Relaxed structures: Ba2Cu4SnGe3

One point defect at a time was put into Ba2Cu4SnGe3: Ge vacancy (4-fold site); Cu-on-Ge antisite (4-fold site); Ba vacancy. The perfect cell has 30 atoms. Its lattice was held, and the atoms relaxed.

Ba2Cu4SnGe3 (P-4m2), relaxed in r2SCAN:
{"group": "P-4m2", "cell": {"a": 4.426, "c": 10.61}, "sites": [["Ba", "2g", 0, 0.5, 0.2382], ["Cu", "1a", 0, 0, 0], ["Cu", "1b", 0.5, 0.5, 0], ["Cu", "2g", 0, 0.5, 0.6374], ["Ge", "1d", 0, 0, 0.5], ["Ge", "2g", 0, 0.5, 0.8848], ["Sn", "1c", 0.5, 0.5, 0.5]]}

Ba2Cu4SnGe3 (started in P-4m2), relaxed in PBEsol (doubtful: it relaxed to a cell whose proportions differ from the given one's by over 8%):
{"group": "C222", "cell": {"a": 6.182, "b": 6.184, "c": 10.504}, "sites": [["Ba", "4k", 0.25, 0.25, 0.7618], ["Cu", "2a", 0, 0, 0], ["Cu", "2b", 0, 0.5, 0], ["Cu", "4k", 0.25, 0.25, 0.3603], ["Ge", "2d", 0, 0, 0.5], ["Ge", "4k", 0.25, 0.25, 0.1165], ["Sn", "2c", 0, 0.5, 0.5]]}

A neutral Ge vacancy (4-fold site) in Ba2Cu4SnGe3 (P-4m2), 30-atom cell, relaxed in r2SCAN:
{"group": "C222", "cell": {"a": 6.26, "b": 18.779, "c": 10.61}, "sites": [["Ba", "4k", 0.25, 0.25, 0.2348], ["Ba", "8l", 0.2415, 0.0811, 0.757], ["Cu", "2a", 0, 0, 0], ["Cu", "2b", 0, 0.5, 0], ["Cu", "4g", 0, 0.1653, 0], ["Cu", "4g", 0, 0.3345, 0], ["Cu", "4k", 0.25, 0.25, 0.6366], ["Cu", "8l", 0.2209, 0.4082, 0.3601], ["Ge", "4h", 0, 0.3253, 0.5], ["Ge", "4k", 0.25, 0.25, 0.886], ["Ge", "8l", 0.2454, 0.4167, 0.1155], ["Sn", "2c", 0, 0.5, 0.5], ["Sn", "4h", 0, 0.1641, 0.5]]}

A neutral Ge vacancy (4-fold site) in Ba2Cu4SnGe3 (P-4m2), 30-atom cell, relaxed in PBEsol (doubtful: it relaxed to a cell whose proportions differ from the given one's by over 8%):
{"group": "C222", "cell": {"a": 6.182, "b": 18.552, "c": 10.504}, "sites": [["Ba", "4k", 0.25, 0.25, 0.2354], ["Ba", "8l", 0.2412, 0.081, 0.7576], ["Cu", "2a", 0, 0, 0], ["Cu", "2b", 0, 0.5, 0], ["Cu", "4g", 0, 0.1657, 0], ["Cu", "4g", 0, 0.3339, 0], ["Cu", "4k", 0.25, 0.25, 0.6382], ["Cu", "8l", 0.2216, 0.4087, 0.3575], ["Ge", "4h", 0, 0.326, 0.5], ["Ge", "4k", 0.25, 0.25, 0.8839], ["Ge", "8l", 0.2454, 0.4165, 0.1163], ["Sn", "2c", 0, 0.5, 0.5], ["Sn", "4h", 0, 0.1631, 0.5]]}

A neutral Cu-on-Ge antisite (4-fold site) in Ba2Cu4SnGe3 (P-4m2), 30-atom cell, relaxed in r2SCAN:
{"group": "C222", "cell": {"a": 6.26, "b": 18.779, "c": 10.61}, "sites": [["Ba", "4k", 0.25, 0.25, 0.2398], ["Ba", "8l", 0.2485, 0.083, 0.7619], ["Cu", "2a", 0, 0, 0], ["Cu", "2b", 0, 0.5, 0], ["Cu", "2d", 0, 0, 0.5], ["Cu", "4g", 0, 0.1673, 0], ["Cu", "4g", 0, 0.3327, 0], ["Cu", "4k", 0.25, 0.25, 0.6292], ["Cu", "8l", 0.237, 0.4145, 0.3602], ["Ge", "4h", 0, 0.3305, 0.5], ["Ge", "4k", 0.25, 0.25, 0.8838], ["Ge", "8l", 0.2487, 0.4163, 0.115], ["Sn", "2c", 0, 0.5, 0.5], ["Sn", "4h", 0, 0.16, 0.5]]}

A neutral Cu-on-Ge antisite (4-fold site) in Ba2Cu4SnGe3 (P-4m2), 30-atom cell, relaxed in PBEsol (doubtful: it relaxed to a cell whose proportions differ from the given one's by over 8%):
{"group": "C222", "cell": {"a": 6.182, "b": 18.552, "c": 10.504}, "sites": [["Ba", "4k", 0.25, 0.25, 0.2405], ["Ba", "8l", 0.2479, 0.0827, 0.762], ["Cu", "2a", 0, 0, 0], ["Cu", "2b", 0, 0.5, 0], ["Cu", "2d", 0, 0, 0.5], ["Cu", "4g", 0, 0.168, 0], ["Cu", "4g", 0, 0.3319, 0], ["Cu", "4k", 0.25, 0.25, 0.6322], ["Cu", "8l", 0.2373, 0.4148, 0.3578], ["Ge", "4h", 0, 0.3308, 0.5], ["Ge", "4k", 0.25, 0.25, 0.8806], ["Ge", "8l", 0.2487, 0.4159, 0.1156], ["Sn", "2c", 0, 0.5, 0.5], ["Sn", "4h", 0, 0.1598, 0.5]]}

A neutral Ba vacancy in Ba2Cu4SnGe3 (P-4m2), 30-atom cell, relaxed in r2SCAN:
29
Lattice="4.4262 -4.4262 0 -4.4262 -8.8524 0 0 0 -10.6096" pbc="T T T"
Cu 2.213 -6.639 -10.568
Cu 0 -4.426 -10.556
Cu -0.05 -13.084 -10.529
Cu -2.027 -11.118 -10.537
Cu 0.05 -9.047 -10.529
Cu -2.399 -6.587 -10.537
Ge -2.213 -8.852 -9.467
Ge 2.213 -8.849 -9.333
Ge 2.214 -4.429 -9.333
Ba -0.043 -6.682 -8.067
Ba 0.043 -2.17 -8.067
Cu -2.213 -8.852 -6.814
Cu 2.196 -8.841 -6.792
Cu 2.23 -4.438 -6.792
Ge 0.007 -13.241 -5.357
Sn -2.087 -11.074 -5.409
Ge -0.007 -8.89 -5.357
Sn -2.339 -6.631 -5.409
Sn 2.213 -6.639 -5.327
Ge 0 -4.426 -5.327
Cu -0.058 -6.658 -3.967
Cu 0.058 -2.194 -3.967
Cu 0 -11.065 -3.815
Ba -2.213 -8.852 -2.525
Ba 2.186 -4.451 -2.525
Ba -2.186 -4.401 -2.525
Ge 0 -11.065 -1.314
Ge -0.041 -6.677 -1.073
Ge 0.041 -2.175 -1.073

A neutral Ba vacancy in Ba2Cu4SnGe3 (P-4m2), 30-atom cell, relaxed in PBEsol (doubtful: it relaxed to a cell whose proportions differ from the given one's by over 8%):
29
Lattice="4.3713 -4.3713 0 -4.3735 -8.7448 0 0 0 -10.5044" pbc="T T T"
Cu -2.036 -10.974 -10.452
Cu 2.185 -6.558 -10.478
Cu -2.339 -6.515 -10.452
Cu -0.001 -4.372 -10.467
Cu -0.045 -12.959 -10.447
Cu 0.041 -8.901 -10.447
Ge -2.188 -8.744 -9.339
Ge -2.184 -4.37 -9.232
Ge 2.183 -4.374 -9.232
Ba -0.032 -6.596 -8.001
Ba 0.031 -2.149 -8.001
Cu -2.188 -8.744 -6.79
Cu 2.179 -8.73 -6.726
Cu 2.191 -4.385 -6.726
Sn -2.106 -10.926 -5.344
Ge -0.013 -8.764 -5.305
Ge -4.362 -8.725 -5.305
Sn -2.269 -6.562 -5.344
Sn 2.185 -6.558 -5.251
Ge -0.001 -4.372 -5.262
Cu -0.002 -10.93 -3.786
Cu -0.045 -6.576 -3.819
Cu 0.043 -2.168 -3.819
Ba -2.188 -8.744 -2.497
Ba -2.166 -4.357 -2.503
Ba 2.164 -4.387 -2.503
Ge -0.002 -10.93 -1.307
Ge -0.037 -6.593 -1.122
Ge 0.035 -2.151 -1.122
